Relaxed structures: Rb2SnAs2

The amount of Ga in Rb2SnAs2 was varied, by putting it in place of one Sn atom in cells of 50 and 20 atoms. In each cell the atoms and the lattice relaxed.

Rb2SnAs2 (Ibam), relaxed in r2SCAN (our DFT code):
{"group": "Ibam", "cell": {"a": 7.502, "b": 14.126, "c": 6.958}, "sites": [["As", "8j", 0.1804, 0.1031, 0.5], ["Rb", "8j", 0.1604, 0.3549, 0.5], ["Sn", "4a", 0, 0, 0.25]]}

Rb2SnAs2 (Ibam), relaxed in PBEsol (our DFT code):
{"group": "Ibam", "cell": {"a": 7.414, "b": 13.96, "c": 6.925}, "sites": [["As", "8j", 0.1821, 0.1047, 0.5], ["Rb", "8j", 0.161, 0.3556, 0.5], ["Sn", "4a", 0, 0, 0.25]]}

Rb2SnAs2 (Ibam), relaxed in LDA (VASP):
{"group": "Ibam", "cell": {"a": 7.278, "b": 13.763, "c": 6.841}, "sites": [["As", "8j", 0.1859, 0.1061, 0.5], ["Rb", "8j", 0.1609, 0.3553, 0.5], ["Sn", "4a", 0, 0, 0.25]]}

Rb2SnAs2 (Ibam), relaxed in B1WC (VASP):
{"group": "Ibam", "cell": {"a": 7.422, "b": 13.946, "c": 6.893}, "sites": [["As", "8j", 0.1814, 0.1036, 0.5], ["Rb", "8j", 0.1606, 0.3553, 0.5], ["Sn", "4a", 0, 0, 0.25]]}

Ga substituting for Sn in Rb2SnAs2 (Ibam), 10% Ga, spin-polarized, relaxed in r2SCAN (our DFT code):
{"group": "C2", "cell": {"a": 22.068, "b": 14.12, "c": 15.736, "beta": 131.7}, "sites": [["As", "4c", 0.0225, 0.453, 0.6592], ["As", "4c", 0.0246, 0.7504, 0.1537], ["As", "4c", 0.0757, 0.9523, 0.7423], ["As", "4c", 0.0777, 0.2471, 0.2404], ["As", "4c", 0.118, 0.9496, 0.0599], ["As", "4c", 0.1228, 0.2474, 0.559], ["As", "4c", 0.1768, 0.7472, 0.6424], ["As", "4c", 0.1784, 0.4528, 0.1401], ["As", "4c", 0.221, 0.7475, 0.9602], ["As", "4c", 0.223, 0.4526, 0.4583], ["Ga", "2a", 0, 0.8501, 0], ["Rb", "4c", 0.0133, 0.7045, 0.6478], ["Rb", "4c", 0.0142, 0.4968, 0.1469], ["Rb", "4c", 0.0858, 0.9947, 0.2488], ["Rb", "4c", 0.0865, 0.2046, 0.7532], ["Rb", "4c", 0.1143, 0.9955, 0.5459], ["Rb", "4c", 0.1152, 0.2032, 0.0464], ["Rb", "4c", 0.1818, 0.7053, 0.1526], ["Rb", "4c", 0.1866, 0.495, 0.6543], ["Rb", "4c", 0.2137, 0.7048, 0.4459], ["Rb", "4c", 0.2166, 0.4955, 0.9458], ["Sn", "2b", 0, 0.3504, 0.5], ["Sn", "4c", 0.0975, 0.8498, 0.9021], ["Sn", "4c", 0.1001, 0.3498, 0.3995], ["Sn", "4c", 0.1987, 0.8501, 0.8012], ["Sn", "4c", 0.2003, 0.35, 0.2988]]}

Ga substituting for Sn in Rb2SnAs2 (Ibam), 10% Ga, spin-polarized, relaxed in PBEsol (our DFT code):
{"group": "C2", "cell": {"a": 21.939, "b": 13.945, "c": 15.632, "beta": 131.97}, "sites": [["As", "4c", 0.0234, 0.4545, 0.6604], ["As", "4c", 0.0252, 0.7487, 0.1546], ["As", "4c", 0.075, 0.9539, 0.7411], ["As", "4c", 0.0769, 0.2454, 0.2393], ["As", "4c", 0.1186, 0.9513, 0.0607], ["As", "4c", 0.1236, 0.2459, 0.5602], ["As", "4c", 0.176, 0.7457, 0.641], ["As", "4c", 0.1778, 0.4546, 0.1393], ["As", "4c", 0.2217, 0.746, 0.9611], ["As", "4c", 0.2237, 0.4542, 0.4596], ["Ga", "2a", 0, 0.8501, 0], ["Rb", "4c", 0.0135, 0.7051, 0.6484], ["Rb", "4c", 0.0141, 0.4964, 0.1471], ["Rb", "4c", 0.0853, 0.9937, 0.2474], ["Rb", "4c", 0.0867, 0.2052, 0.753], ["Rb", "4c", 0.1145, 0.9949, 0.5457], ["Rb", "4c", 0.1154, 0.2036, 0.0466], ["Rb", "4c", 0.1807, 0.7064, 0.1518], ["Rb", "4c", 0.1868, 0.4941, 0.6546], ["Rb", "4c", 0.2134, 0.7057, 0.4456], ["Rb", "4c", 0.2172, 0.4949, 0.9464], ["Sn", "2b", 0, 0.3504, 0.5], ["Sn", "4c", 0.0975, 0.8498, 0.902], ["Sn", "4c", 0.1001, 0.3498, 0.3995], ["Sn", "4c", 0.1987, 0.8502, 0.801], ["Sn", "4c", 0.2002, 0.35, 0.2989]]}

Ga substituting for Sn in Rb2SnAs2 (Ibam), 10% Ga, spin-polarized, relaxed in B1WC (VASP):
{"group": "C2", "cell": {"a": 21.849, "b": 13.919, "c": 15.588, "beta": 131.83}, "sites": [["As", "4c", 0.0229, 0.4537, 0.6597], ["As", "4c", 0.0255, 0.7497, 0.1549], ["As", "4c", 0.0753, 0.9533, 0.7419], ["As", "4c", 0.0772, 0.2464, 0.2398], ["As", "4c", 0.1178, 0.9499, 0.0603], ["As", "4c", 0.1234, 0.2469, 0.5597], ["As", "4c", 0.1764, 0.7466, 0.6419], ["As", "4c", 0.1777, 0.4532, 0.1391], ["As", "4c", 0.2215, 0.7472, 0.961], ["As", "4c", 0.2233, 0.4533, 0.4586], ["Ga", "2a", 0, 0.8489, 0], ["Rb", "4c", 0.0131, 0.7051, 0.6475], ["Rb", "4c", 0.0141, 0.4964, 0.1471], ["Rb", "4c", 0.0862, 0.9943, 0.2496], ["Rb", "4c", 0.0868, 0.2052, 0.7532], ["Rb", "4c", 0.1142, 0.9951, 0.5458], ["Rb", "4c", 0.1151, 0.2037, 0.0464], ["Rb", "4c", 0.1817, 0.705, 0.1524], ["Rb", "4c", 0.1865, 0.4947, 0.6541], ["Rb", "4c", 0.2136, 0.7053, 0.446], ["Rb", "4c", 0.2165, 0.4954, 0.9461], ["Sn", "2b", 0, 0.3504, 0.5], ["Sn", "4c", 0.0973, 0.8498, 0.9015], ["Sn", "4c", 0.1001, 0.3498, 0.3994], ["Sn", "4c", 0.1987, 0.8503, 0.8012], ["Sn", "4c", 0.2002, 0.3499, 0.2986]]}

Ga substituting for Sn in Rb2SnAs2 (Ibam), 10% Ga, spin-polarized, relaxed in HSE06 (our DFT code):
{"group": "C2", "cell": {"a": 22.135, "b": 14.106, "c": 15.797, "beta": 131.66}, "sites": [["As", "4c", 0.0213, 0.453, 0.6577], ["As", "4c", 0.0232, 0.7476, 0.1544], ["As", "4c", 0.0768, 0.9535, 0.7433], ["As", "4c", 0.079, 0.2462, 0.2428], ["As", "4c", 0.1135, 0.9491, 0.0564], ["As", "4c", 0.123, 0.2492, 0.5597], ["As", "4c", 0.1774, 0.7478, 0.6445], ["As", "4c", 0.178, 0.4517, 0.1406], ["As", "4c", 0.2216, 0.7516, 0.9619], ["As", "4c", 0.2224, 0.4517, 0.4571], ["Ga", "2a", 0, 0.8415, 0], ["Rb", "4c", 0.0126, 0.7059, 0.6471], ["Rb", "4c", 0.014, 0.4955, 0.1468], ["Rb", "4c", 0.0868, 0.206, 0.7531], ["Rb", "4c", 0.0877, 0.9914, 0.2523], ["Rb", "4c", 0.1139, 0.2047, 0.0452], ["Rb", "4c", 0.1142, 0.9959, 0.546], ["Rb", "4c", 0.1803, 0.7035, 0.1506], ["Rb", "4c", 0.1862, 0.4957, 0.6534], ["Rb", "4c", 0.213, 0.705, 0.4445], ["Rb", "4c", 0.2159, 0.498, 0.9468], ["Sn", "2b", 0, 0.351, 0.5], ["Sn", "4c", 0.0961, 0.8502, 0.8996], ["Sn", "4c", 0.1004, 0.3496, 0.3999], ["Sn", "4c", 0.1992, 0.8514, 0.8018], ["Sn", "4c", 0.2003, 0.3492, 0.299]]}

Ga substituting for Sn in Rb2SnAs2 (Ibam), 25% Ga, relaxed in r2SCAN (our DFT code):
{"group": "C2", "cell": {"a": 10.153, "b": 14.085, "c": 10.155, "beta": 95.07}, "sites": [["As", "4c", 0.0285, 0.4746, 0.2078], ["As", "4c", 0.0339, 0.9765, 0.7181], ["As", "4c", 0.2077, 0.2759, 0.0278], ["As", "4c", 0.2183, 0.773, 0.5349], ["Ga", "2a", 0, 0.3754, 0], ["Rb", "4c", 0.0421, 0.7279, 0.2023], ["Rb", "4c", 0.0462, 0.23, 0.7121], ["Rb", "4c", 0.2022, 0.5206, 0.5419], ["Rb", "4c", 0.2123, 0.0214, 0.0465], ["Sn", "2b", 0, 0.8746, 0.5], ["Sn", "4c", 0.2458, 0.3751, 0.2452]]}

Ga substituting for Sn in Rb2SnAs2 (Ibam), 25% Ga, relaxed in PBEsol (our DFT code):
{"group": "C2", "cell": {"a": 10.07, "b": 13.903, "c": 10.072, "beta": 94.77}, "sites": [["As", "4c", 0.0271, 0.4758, 0.2086], ["As", "4c", 0.0327, 0.9779, 0.7194], ["As", "4c", 0.2085, 0.2745, 0.0265], ["As", "4c", 0.2196, 0.7718, 0.5336], ["Ga", "2a", 0, 0.3753, 0], ["Rb", "4c", 0.0418, 0.7284, 0.2024], ["Rb", "4c", 0.046, 0.2307, 0.7127], ["Rb", "4c", 0.2022, 0.5201, 0.5415], ["Rb", "4c", 0.213, 0.0208, 0.0464], ["Sn", "2b", 0, 0.8747, 0.5], ["Sn", "4c", 0.2459, 0.3751, 0.2452]]}

Ga substituting for Sn in Rb2SnAs2 (Ibam), 25% Ga, relaxed in LDA (VASP):
{"group": "C2", "cell": {"a": 9.906, "b": 13.694, "c": 9.91, "beta": 94.31}, "sites": [["As", "4c", 0.0251, 0.4772, 0.2094], ["As", "4c", 0.0309, 0.9796, 0.7212], ["As", "4c", 0.2094, 0.2732, 0.0242], ["As", "4c", 0.2213, 0.77, 0.5321], ["Ga", "2a", 0, 0.3753, 0], ["Rb", "4c", 0.0423, 0.7283, 0.2023], ["Rb", "4c", 0.046, 0.2306, 0.7123], ["Rb", "4c", 0.2019, 0.52, 0.542], ["Rb", "4c", 0.2128, 0.0212, 0.0463], ["Sn", "2b", 0, 0.8747, 0.5], ["Sn", "4c", 0.2459, 0.375, 0.245]]}

Ga substituting for Sn in Rb2SnAs2 (Ibam), 25% Ga, relaxed in HSE06 (our DFT code):
{"group": "C2", "cell": {"a": 10.195, "b": 14.088, "c": 10.199, "beta": 95.16}, "sites": [["As", "4c", 0.0294, 0.4741, 0.2076], ["As", "4c", 0.035, 0.9758, 0.7172], ["As", "4c", 0.207, 0.2764, 0.0288], ["As", "4c", 0.2174, 0.7736, 0.5358], ["Ga", "2a", 0, 0.3757, 0], ["Rb", "4c", 0.042, 0.728, 0.2024], ["Rb", "4c", 0.0469, 0.2301, 0.7117], ["Rb", "4c", 0.2019, 0.5205, 0.5416], ["Rb", "4c", 0.2121, 0.0213, 0.0469], ["Sn", "2b", 0, 0.8746, 0.5], ["Sn", "4c", 0.246, 0.375, 0.2456]]}
